Computed properties of Hf5S3Se6Te (P3m1)

This crystal was modelled from Pt5S3Se6Te (P3m1; itself made from PtSe2 by substitution) by replacing Pt by Hf.

We optimised the atoms and lattice with plane-wave rev-vdW-DF2 in VASP, keeping the symmetry. We then ran the hybrid HSE06 (VASP) on the result. For comparison we relaxed it with r2SCAN+rVV10 (VASP).

Computing times, on virtual CPUs of a shared Intel Xeon server
Method | k-points | One run
rev-vdW-DF2 (VASP) | 9×9×1 | 2.1 min on 8 CPUs
r2SCAN+rVV10 (VASP) | 9×9×1 | 2.7 min on 16 CPUs
HSE06 (VASP) | 8×8×1 | 28 min on 16 CPUs
One run is the wall time to compute the 15-atom cell from scratch, at fixed geometry with those k-points, plus any analysis of its bands, orbitals and charges, which differs between methods. HSE06 (VASP) takes its exact exchange from every second k-point along each axis.

The cell's proportions changed by 27% as it relaxed. The formation energy's elemental references include the S8 molecule. HSE06 tends to make a metal's bands too wide and its moments too large, so a GGA is often nearer to measurement. The density of states is a broadened average over interpolated bands, and can be 20% or more from the value at the Fermi level itself.

The crystal is trigonal (P3m1). Its primitive cell in extended XYZ format, in Å:
15
Lattice="-1.8574 3.2172 0 -1.8574 -3.2172 0 0 0 30.7083" pbc="T T T"
S -1.857 1.072 4.786
S -1.857 -1.072 13.791
S -1.857 1.072 29.108
Se -1.857 1.072 10.796
Se -1.857 -1.072 7.787
Se -1.857 1.072 16.773
Se -1.857 1.072 22.952
Se -1.857 -1.072 19.954
Se -1.857 -1.072 26.133
Te -1.857 -1.072 1.661
Hf 0 0 30.437
Hf 0 0 6.175
Hf 0 0 12.411
Hf 0 0 18.363
Hf 0 0 24.54

Formation energy (eV/atom): rev-vdW-DF2 gives −1.405, r2SCAN+rVV10 gives −1.590
Volume per atom (Å³): rev-vdW-DF2 gives 24.47, r2SCAN+rVV10 gives 24.83
Density of states within 0.4 eV of E_F (states/eV per atom): rev-vdW-DF2 gives 0.18, HSE06 gives 0.12, r2SCAN+rVV10 gives 0.15

It has no band gap in rev-vdW-DF2, and the states at the Fermi level are mainly Hf d. It has none in HSE06 either.